MoGeSi (I4mm)

MoGeSi was built from WGeSi (I4mm; itself made from WSi2 by substitution) by replacing W by Mo.

How was it computed?
GPAW relaxed the cell in PBE, with GPAW's PBE PAW data sets, plane waves to 500 eV, Gaussian smearing of 0.1 eV. A copy was also relaxed with the machine-learned potential PET-OMat-S and LDA (our DFT code).

Computing times, on virtual CPUs of a shared Intel Xeon (Granite Rapids) server
Method | k-points | One run
PBE (GPAW) | 14×14×14 | not given
LDA (our DFT code) | 14×14×14 | 76 s on 1 CPU
r2SCAN (our DFT code) | 14×14×14 | 94 s on 1 CPU
PET-OMat-S | n/a | under 1 s on 1 CPU
One run is the wall time to compute the 3-atom cell from scratch, at fixed geometry with those k-points, plus any analysis of its bands, orbitals and charges, which differs between methods.

The density of states is a broadened average over interpolated bands, and can be 20% or more from the value at the Fermi level itself.

Where are the atoms?
The crystal is tetragonal (I4mm). Its primitive cell in extended XYZ format, in Å:
3
Lattice="-1.6385 1.6385 4.0427 1.6385 -1.6385 4.0427 1.6385 1.6385 -4.0427" pbc="T T T"
Si 0 0 2.74
Ge 0 0 5.376
Mo 0 0 8.055

What does the calculation predict?
Method | Formation energy (eV/atom) | Volume per atom (Å³) | Bulk modulus (GPa) | Density of states at E_F (states/eV per atom)
PBE | −0.295 | 14.47 | n/a | 0.11
PET-OMat-S | −0.272 | 14.44 | 175 | n/a
LDA | −0.391 | 13.79 | n/a | 0.10

It has no band gap in PBE, and the states at the Fermi level are mainly Mo d.

What is known of its stability?
At 0 K, PET-OMat-S finds no imaginary vibration in a supercell of 24 atoms.